Ba2AgAuP2 (P-6m2)

This crystal was built from Sr2AgAuBi2 (P-6m2; itself made from SrAgBi by substitution) by replacing Bi by P, then replacing Sr by Ba.

PBE: plane-wave DFT (VASP), gave the structure
PET-OMat-S: machine-learned potential, relaxed for itself

Computing times, on virtual CPUs of a shared server
Method | k-points | One run
PBE (VASP) | 9×9×4 | 98 s on 4 CPUs
r2SCAN (VASP) | 9×9×4 | 4.1 min on 2 CPUs
PET-OMat-S | n/a | under 1 s on 1 CPU
One run is the wall time to compute the 6-atom cell from scratch, at fixed geometry with those k-points, plus any analysis of its bands, orbitals and charges, which differs between methods.

The density of states is a broadened average over interpolated bands, and can be 20% or more from the value at the Fermi level itself. The orbitals' densities at the program's own Fermi level add up to more than the PBE density of states. Two such values in three are over 10% too low, and some by half. The formation energy's elemental references include orthorhombic P.

The crystal is hexagonal (P-6m2). Its primitive cell in POSCAR format:
Ba2AgAuP2
1.0
4.4874 0 0
-2.2437 3.8862 0
0 0 9.1335
Ba Ag Au P
2 1 1 2
Direct
0.6667 0.3333 0.7499
0.6667 0.3333 0.2501
0 0 0
0.3333 0.6667 0.5
0 0 0.5
0.3333 0.6667 0

Method | Formation energy (eV/atom) | Volume per atom (Å³) | Bulk modulus (GPa) | Density of states at E_F (states/eV per atom)
PBE | −0.817 | 26.55 | n/a | 0.07
PET-OMat-S | −0.814 | 26.50 | 56 | n/a

It has no band gap in PBE. Local-orbital LDA in the program SIESTA disagrees on the volume per atom, giving 24.29 Å³.

At 0 K, PET-OMat-S finds no imaginary vibration in a supercell of 24 atoms.